Computed properties of Nb2Co8NiTa (P3m1)

This crystal was modelled from Nb2Co8NiAl (P3m1; itself made from NbCo4Al by substitution) by replacing Al by Ta.

How was it computed?
Structure relaxed by PBEsol in the program VASP. Also run on that structure: r2SCAN (VASP). Relaxed separately: the machine-learned potential SevenNet-0.

Computing times, on virtual CPUs of a shared Intel Xeon server
Method | k-points | One run
PBEsol (VASP) | 7×7×4 | not given
r2SCAN (VASP) | 7×7×4 | not given
SevenNet-0 | n/a | under 1 s on 1 CPU
PBEsol+DMFT (w2dynamics) | 10×10×6 | 32 min on 16 CPUs
One run is the wall time to compute the 12-atom cell from scratch, at fixed geometry with those k-points, plus any analysis of its bands, orbitals and charges, which differs between methods. DMFT's k-points and times are for primitive cells, which can have fewer atoms, and one run covers its bands and all the iterations of its loop.

The spins were started parallel, and another order may lie lower.

Where are the atoms?
data_Nb2Co8NiTa
_symmetry_space_group_name_H-M 'P3m1'
_symmetry_Int_Tables_number 156
_cell_length_a 4.632
_cell_length_b 4.632
_cell_length_c 7.576
_cell_angle_alpha 90
_cell_angle_beta 90
_cell_angle_gamma 120
loop_
_atom_site_label
_atom_site_fract_x
_atom_site_fract_y
_atom_site_fract_z
Ta1 0.6667 0.3333 0.5469
Co1 0.3333 0.6667 0.4984
Co2 0.3333 0.6667 0.9942
Co3 0.501 0.0021 0.2498
Co4 0.1632 0.3264 0.7469
Ni1 0 0 0.4487
Nb1 0.6667 0.3333 0.9255
Nb2 0 0 0.0964

What does the calculation predict?
Formation energy (eV/atom): PBEsol gives −0.196, SevenNet-0 gives −0.151
Spin moment per atom (μB): PBEsol gives 0.14, r2SCAN gives 0.87
Volume per atom (Å³): PBEsol gives 11.73, SevenNet-0 gives 12.30
Bulk modulus (GPa): SevenNet-0 gives 217

It has no band gap in PBEsol, and the states at the Fermi level are mainly Co d. The hybrid HSE06 in the program VASP has no result, as it failed a test of convergence. Dynamical mean-field theory (PBEsol+DMFT in w2dynamics; U = 7.3 eV and J = 0.88 eV on Co d; U = 3 eV and J = 0.48 eV on Nb d; U = 8.5 eV and J = 0.93 eV on Ni d) describes the paramagnet at 600 K. Such results depend on U and J. The paramagnet is a Fermi liquid. It has a mass enhancement of 1.5 and no large unscreened d moment.

What is known of its stability?
At 0 K, SevenNet-0 finds no imaginary vibration in a supercell of 48 atoms.